Orthorhombic Nb3MoCN3 from first principles

This crystal was modelled from Nb3VCN3 (Pmm2; itself made from NbN by substitution) by replacing V by Mo.

We optimised the atoms and lattice with plane-wave r2SCAN in VASP, keeping the symmetry. For comparison we relaxed it with PBE (Quantum ESPRESSO) and the machine-learned potential PET-OMat-S.

Computing times, on virtual CPUs of a shared server
Method | k-points | One run
r2SCAN (VASP) | 11×8×6 | not given
PBE (Quantum ESPRESSO) | 11×8×6 | 1.7 min on 6 CPUs
rSCAN (VASP) | 11×8×6 | not given
PET-OMat-S | n/a | under 1 s on 1 CPU
One run is the wall time to compute the 8-atom cell from scratch, at fixed geometry with those k-points, plus any analysis of its bands, orbitals and charges, which differs between methods.

A machine-learned potential finds that this structure, once disturbed, distorts and gains at least 30 meV per atom. The density of states is a broadened average over interpolated bands, and can be 20% or more from the value at the Fermi level itself. The formation energy's elemental references include diamond-cubic C.

{"space_group": "Pmm2 (No. 25)", "abc_angstrom": [3.114, 4.352, 6.351], "angles": [90, 90, 90], "sites": [["C", "1d", 0.5, 0.5, 0.7356], ["N", "1a", 0, 0, 0.0195], ["N", "1a", 0, 0, 0.5164], ["N", "1d", 0.5, 0.5, 0.238], ["Mo", "1b", 0, 0.5, 0.9561], ["Nb", "1b", 0, 0.5, 0.4905], ["Nb", "1c", 0.5, 0, 0.2652], ["Nb", "1c", 0.5, 0, 0.7788]]}

Property | r2SCAN | PBE | PET-OMat-S
Formation energy (eV/atom) | −0.853 | −0.718 | −0.675
Volume per atom (Å³) | 10.76 | 10.79 | 10.93
Density of states at E_F (states/eV per atom) | 0.43 | 0.48 | n/a

It has no band gap in r2SCAN, and the states at the Fermi level are mainly Nb d and Mo d.

At 0 K, PET-OMat-S finds it unstable, with imaginary vibration at the zone centre (down to 138i cm⁻¹).